Relaxed structures: Ba2SrCl6

The amount of S in Ba2SrCl6 was varied, by putting it in place of one Cl atom (12-fold site) in cells of 54, 27 and 18 atoms. In each cell the atoms and the lattice relaxed.

Ba2SrCl6 (P-62m), relaxed in HSE06 (our DFT code):
{"group": "P-62m", "cell": {"a": 8.044, "c": 4.508}, "sites": [["Ba", "2c", "1/3", "2/3", 0], ["Cl", "3f", 0, 0.2484, 0], ["Cl", "3g", 0, 0.5929, 0.5], ["Sr", "1b", 0, 0, 0.5]]}

Ba2SrCl6 (P-62m), relaxed in LDA (GPAW):
{"group": "P-62m", "cell": {"a": 7.822, "c": 4.339}, "sites": [["Ba", "2c", "1/3", "2/3", 0], ["Cl", "3f", 0, 0.2476, 0], ["Cl", "3g", 0, 0.5946, 0.5], ["Sr", "1b", 0, 0, 0.5]]}

Ba2SrCl6 (P-62m), relaxed in SCAN (VASP):
{"group": "P-62m", "cell": {"a": 8.022, "c": 4.465}, "sites": [["Ba", "2c", "1/3", "2/3", 0], ["Cl", "3f", 0, 0.2487, 0], ["Cl", "3g", 0, 0.5937, 0.5], ["Sr", "1b", 0, 0, 0.5]]}

S substituting for Cl (12-fold site) in Ba2SrCl6 (P-62m), 2.78% S, spin-polarized, relaxed in HSE06 (our DFT code):
54
Lattice="8.0756 0 9.0187 -4.0377 6.9542 9.0186 -4.0377 -6.9542 9.0186" pbc="T T T"
Sr -0.062 0 2.277
Cl -1.011 -1.741 4.541
Cl 1.994 0 4.512
Cl -1.011 1.741 4.541
Cl -2.39 -4.148 6.806
Sr 0.009 0 6.775
Cl 4.774 0 6.752
Cl -2.39 4.148 6.806
Ba -4.025 -2.322 9.02
Cl -0.99 -1.738 9.017
Cl 2.013 0 9.018
Cl -0.99 1.738 9.017
Ba -4.025 2.322 9.02
Cl -2.393 -4.143 11.24
Cl -2.393 4.143 11.24
Cl 1.648 -2.839 11.263
Cl -3.287 0 11.271
Sr 0.005 0 11.261
Cl 4.783 0 11.289
Cl 1.648 2.839 11.263
Ba -0.003 -4.642 13.517
Ba -4.035 -2.31 13.531
Ba 4.037 -2.321 13.536
Cl -1.002 -1.732 13.507
Cl 2.008 0 13.512
Cl -1.002 1.732 13.507
Ba -4.035 2.31 13.531
Ba 4.037 2.321 13.536
Ba -0.003 4.642 13.517
Cl -2.387 -4.109 15.784
Cl 1.64 -2.824 15.767
Cl -3.246 0 15.772
Sr 0.021 0 15.767
Cl 4.785 0 15.786
Cl 1.64 2.824 15.767
Cl -2.387 4.109 15.784
Cl 2.994 -5.208 18.04
Ba -0.005 -4.629 18.036
Ba -3.988 -2.295 18.037
Cl -0.977 -1.719 18.036
S -6.192 0 18.043
Cl 2.021 0 18.033
Cl -0.977 1.719 18.036
Ba -3.988 2.295 18.037
Ba -0.005 4.629 18.036
Cl 2.994 5.208 18.04
Cl 1.648 -2.826 20.307
Cl -3.258 0 20.297
Sr 0.033 0 20.298
Cl 1.648 2.826 20.307
Cl -1.007 -1.734 22.535
Cl -1.007 1.734 22.535
Cl 2.008 0 22.56
Sr -0.057 0 24.79

S substituting for Cl (12-fold site) in Ba2SrCl6 (P-62m), 2.78% S, spin-polarized, relaxed in PBEsol (our DFT code):
54
Lattice="7.9471 0 8.8449 -3.9732 6.8408 8.8446 -3.9732 -6.8408 8.8446" pbc="T T T"
Sr -0.056 0 2.234
Cl 1.961 0 4.425
Cl -0.998 -1.714 4.458
Cl -0.998 1.714 4.458
Sr 0.009 0 6.646
Cl 4.701 0 6.625
Cl -2.35 -4.095 6.676
Cl -2.35 4.095 6.676
Ba -3.963 -2.283 8.845
Cl -0.976 -1.715 8.843
Cl 1.978 0 8.844
Cl -0.976 1.715 8.843
Ba -3.963 2.283 8.845
Cl -2.355 -4.089 11.022
Cl 1.62 -2.788 11.048
Sr 0.005 0 11.041
Cl 1.62 2.788 11.048
Cl -2.355 4.089 11.022
Cl -3.23 0 11.052
Cl 4.706 0 11.069
Cl -0.986 -1.705 13.242
Cl -0.986 1.705 13.242
Ba 0 -4.568 13.259
Ba -3.969 -2.272 13.27
Ba 3.97 -2.282 13.272
Cl 1.973 0 13.253
Ba -3.969 2.272 13.27
Ba 3.97 2.282 13.272
Ba 0 4.568 13.259
Cl -2.351 -4.045 15.479
Cl 1.614 -2.778 15.466
Cl -3.185 0 15.46
Sr 0.015 0 15.462
Cl 4.712 0 15.482
Cl 1.614 2.778 15.466
Cl -2.351 4.045 15.479
Cl 2.952 -5.128 17.693
Ba -0.007 -4.554 17.688
Ba -3.935 -2.242 17.69
Cl -0.964 -1.689 17.688
S -6.087 0 17.699
Cl 1.985 0 17.683
Cl -0.964 1.689 17.688
Ba -3.935 2.242 17.69
Ba -0.007 4.554 17.688
Cl 2.952 5.128 17.693
Cl 1.623 -2.779 19.911
Cl -3.193 0 19.914
Sr 0.029 0 19.906
Cl 1.623 2.779 19.911
Cl -0.988 -1.705 22.101
Cl 1.977 0 22.124
Cl -0.988 1.705 22.101
Sr -0.045 0 24.316

S substituting for Cl (12-fold site) in Ba2SrCl6 (P-62m), 2.78% S, spin-polarized, relaxed in r2SCAN (our DFT code):
54
Lattice="8.0717 0 8.9737 -4.0358 6.9517 8.9736 -4.0358 -6.9517 8.9736" pbc="T T T"
Sr -0.06 0 2.266
Cl -1.01 -1.738 4.519
Cl 1.99 0 4.487
Cl -1.01 1.738 4.519
Sr 0.008 0 6.74
Cl 4.776 0 6.72
Cl -2.391 -4.151 6.769
Cl -2.391 4.151 6.769
Ba -4.026 -2.32 8.974
Cl -0.99 -1.737 8.972
Cl 2.008 0 8.973
Cl -0.99 1.737 8.972
Ba -4.026 2.32 8.974
Cl -2.395 -4.146 11.187
Cl 1.646 -2.832 11.209
Cl -3.282 0 11.214
Sr 0.005 0 11.205
Cl 4.783 0 11.23
Cl 1.646 2.832 11.209
Cl -2.395 4.146 11.187
Cl -1 -1.73 13.438
Cl 2.004 0 13.447
Cl -1 1.73 13.438
Ba -0.002 -4.641 13.451
Ba -4.032 -2.309 13.463
Ba 4.034 -2.32 13.468
Ba -4.032 2.309 13.463
Ba 4.034 2.32 13.468
Ba -0.002 4.641 13.451
Cl -2.388 -4.113 15.705
Cl 1.637 -2.822 15.691
Cl -3.234 0 15.688
Sr 0.016 0 15.688
Cl 4.787 0 15.707
Cl 1.637 2.822 15.691
Cl -2.388 4.113 15.705
Cl 2.996 -5.21 17.95
Ba -0.006 -4.628 17.946
Ba -3.99 -2.291 17.947
Cl -0.977 -1.717 17.947
Cl 2.014 0 17.942
Cl -0.977 1.717 17.947
Ba -3.99 2.291 17.947
Ba -0.006 4.628 17.946
Cl 2.996 5.21 17.95
S -6.18 0 17.954
Cl 1.645 -2.822 20.203
Cl -3.245 0 20.202
Sr 0.029 0 20.197
Cl 1.645 2.822 20.203
Cl -1.005 -1.732 22.424
Cl 2.004 0 22.449
Cl -1.005 1.732 22.424
Sr -0.055 0 24.667

S substituting for Cl (12-fold site) in Ba2SrCl6 (P-62m), 5.56% S, spin-polarized, relaxed in HSE06 (our DFT code):
27
Lattice="8.1063 0 4.51 -4.0536 6.9424 4.5109 -4.0536 -6.9424 4.5109" pbc="T T T"
Sr -0.054 0 2.278
Ba -4.043 -2.312 4.52
Ba 4.05 -2.312 4.507
Cl -0.998 -1.741 4.524
Cl 2.022 0 4.496
Cl -0.998 1.741 4.524
Ba -4.043 2.312 4.52
Ba 4.05 2.312 4.507
Cl -2.396 -4.132 6.735
Cl 1.661 -2.835 6.748
Sr 0.042 0 6.75
Cl 1.661 2.835 6.748
Cl -2.396 4.132 6.735
Cl -3.275 0 6.755
Cl 4.793 0 6.781
Cl 3.003 -5.195 9.041
Ba -4.005 -2.295 9.013
Cl -0.989 -1.729 8.99
S -6.216 0 9.033
Cl 2.016 0 9.023
Cl -0.989 1.729 8.99
Ba -4.005 2.295 9.013
Cl 3.003 5.195 9.041
Cl 1.645 -2.799 11.328
Cl -3.265 0 11.271
Sr -0.041 0 11.269
Cl 1.645 2.799 11.328

S substituting for Cl (12-fold site) in Ba2SrCl6 (P-62m), 5.56% S, spin-polarized, relaxed in PBEsol (our DFT code):
27
Lattice="7.9772 0 4.424 -3.9886 6.8238 4.4239 -3.9886 -6.8238 4.4239" pbc="T T T"
Sr -0.041 0 2.234
Ba -3.978 -2.27 4.431
Ba 3.984 -2.273 4.421
Cl -0.982 -1.718 4.436
Cl 1.987 0 4.413
Cl -0.982 1.718 4.436
Ba -3.978 2.27 4.431
Ba 3.984 2.273 4.421
Cl -2.354 -4.079 6.599
Cl 1.635 -2.786 6.625
Cl -3.21 0 6.618
Sr 0.038 0 6.619
Cl 4.719 0 6.648
Cl 1.635 2.786 6.625
Cl -2.354 4.079 6.599
Ba -3.954 -2.239 8.842
Cl -0.979 -1.699 8.814
Cl -0.979 1.699 8.814
Ba -3.954 2.239 8.842
Cl 2.962 -5.109 8.872
S -6.111 0 8.853
Cl 1.98 0 8.852
Cl 2.962 5.109 8.872
Cl 1.621 -2.74 11.108
Cl -3.208 0 11.065
Sr -0.04 0 11.054
Cl 1.621 2.74 11.108

S substituting for Cl (12-fold site) in Ba2SrCl6 (P-62m), 5.56% S, spin-polarized, relaxed in r2SCAN (our DFT code):
27
Lattice="8.1008 0 4.4872 -4.0507 6.9398 4.4878 -4.0507 -6.9398 4.4878" pbc="T T T"
Sr -0.049 0 2.266
Ba -4.043 -2.31 4.496
Ba 4.047 -2.311 4.485
Cl -0.998 -1.741 4.5
Cl 2.015 0 4.474
Cl -0.998 1.741 4.5
Ba -4.043 2.31 4.496
Ba 4.047 2.311 4.485
Cl -2.395 -4.135 6.702
Cl 1.659 -2.83 6.718
Cl -3.26 0 6.717
Sr 0.036 0 6.716
Cl 4.793 0 6.743
Cl 1.659 2.83 6.718
Cl -2.395 4.135 6.702
Cl -0.99 -1.727 8.944
Cl -0.99 1.727 8.944
Cl 3.008 -5.197 8.995
Ba -4.007 -2.291 8.967
S -6.202 0 8.984
Cl 2.009 0 8.98
Ba -4.007 2.291 8.967
Cl 3.008 5.197 8.995
Cl -3.255 0 11.22
Sr -0.043 0 11.211
Cl 1.642 -2.797 11.263
Cl 1.642 2.797 11.263

S substituting for Cl (12-fold site) in Ba2SrCl6 (P-62m), 8.33% S, spin-polarized, relaxed in HSE06 (our DFT code):
{"group": "Amm2", "cell": {"a": 9.022, "b": 13.862, "c": 8.136}, "sites": [["Ba", "4d", 0, 0.1659, 0.5071], ["Ba", "4e", 0.5, 0.1658, 0.4999], ["Cl", "2b", 0.5, 0, 0.2474], ["Cl", "4c", 0.2522, 0, 0.5961], ["Cl", "4d", 0, 0.1256, 0.8755], ["Cl", "4e", 0.5, 0.126, 0.8743], ["Cl", "8f", 0.2468, 0.2023, 0.2044], ["S", "2a", 0, 0, 0.2358], ["Sr", "4c", 0.2518, 0, 0.9967]]}

S substituting for Cl (12-fold site) in Ba2SrCl6 (P-62m), 8.33% S, spin-polarized, relaxed in PBEsol (our DFT code):
{"group": "Amm2", "cell": {"a": 8.849, "b": 13.615, "c": 8.006}, "sites": [["Ba", "4d", 0, 0.1646, 0.505], ["Ba", "4e", 0.5, 0.1656, 0.5001], ["Cl", "2b", 0.5, 0, 0.247], ["Cl", "4c", 0.2526, 0, 0.5969], ["Cl", "4d", 0, 0.1257, 0.8755], ["Cl", "4e", 0.5, 0.1262, 0.8741], ["Cl", "8f", 0.2464, 0.2014, 0.2048], ["S", "2a", 0, 0, 0.236], ["Sr", "4c", 0.2513, 0, 0.9972]]}

S substituting for Cl (12-fold site) in Ba2SrCl6 (P-62m), 8.33% S, spin-polarized, relaxed in r2SCAN (our DFT code):
{"group": "Amm2", "cell": {"a": 8.977, "b": 13.857, "c": 8.131}, "sites": [["Ba", "4d", 0, 0.1655, 0.5061], ["Ba", "4e", 0.5, 0.1658, 0.4999], ["Cl", "2b", 0.5, 0, 0.247], ["Cl", "4c", 0.2524, 0, 0.5972], ["Cl", "4d", 0, 0.1255, 0.8756], ["Cl", "4e", 0.5, 0.1259, 0.8745], ["Cl", "8f", 0.247, 0.2021, 0.2043], ["S", "2a", 0, 0, 0.2365], ["Sr", "4c", 0.2518, 0, 0.9965]]}

S substituting for Cl (12-fold site) in Ba2SrCl6 (P-62m), 8.33% S, spin-polarized, relaxed in LDA (GPAW):
{"group": "Amm2", "cell": {"a": 8.687, "b": 13.453, "c": 7.91}, "sites": [["Ba", "4d", 0, 0.1645, 0.5044], ["Ba", "4e", 0.5, 0.1656, 0.5], ["Cl", "2b", 0.5, 0, 0.2458], ["Cl", "4c", 0.2527, 0, 0.5985], ["Cl", "4d", 0, 0.1253, 0.8761], ["Cl", "4e", 0.5, 0.1257, 0.8742], ["Cl", "8f", 0.2469, 0.201, 0.2044], ["S", "2a", 0, 0, 0.2366], ["Sr", "4c", 0.2515, 0, 0.9969]]}

S substituting for Cl (12-fold site) in Ba2SrCl6 (P-62m), 8.33% S, spin-polarized, relaxed in SCAN (VASP):
{"group": "Amm2", "cell": {"a": 8.944, "b": 13.814, "c": 8.116}, "sites": [["Ba", "4d", 0, 0.1654, 0.5072], ["Ba", "4e", 0.5, 0.1662, 0.5], ["Cl", "2b", 0.5, 0, 0.2472], ["Cl", "4c", 0.2528, 0, 0.5965], ["Cl", "4d", 0, 0.1256, 0.8757], ["Cl", "4e", 0.5, 0.1259, 0.8743], ["Cl", "8f", 0.2466, 0.2024, 0.2037], ["S", "2a", 0, 0, 0.2374], ["Sr", "4c", 0.2519, 0, 0.9968]]}
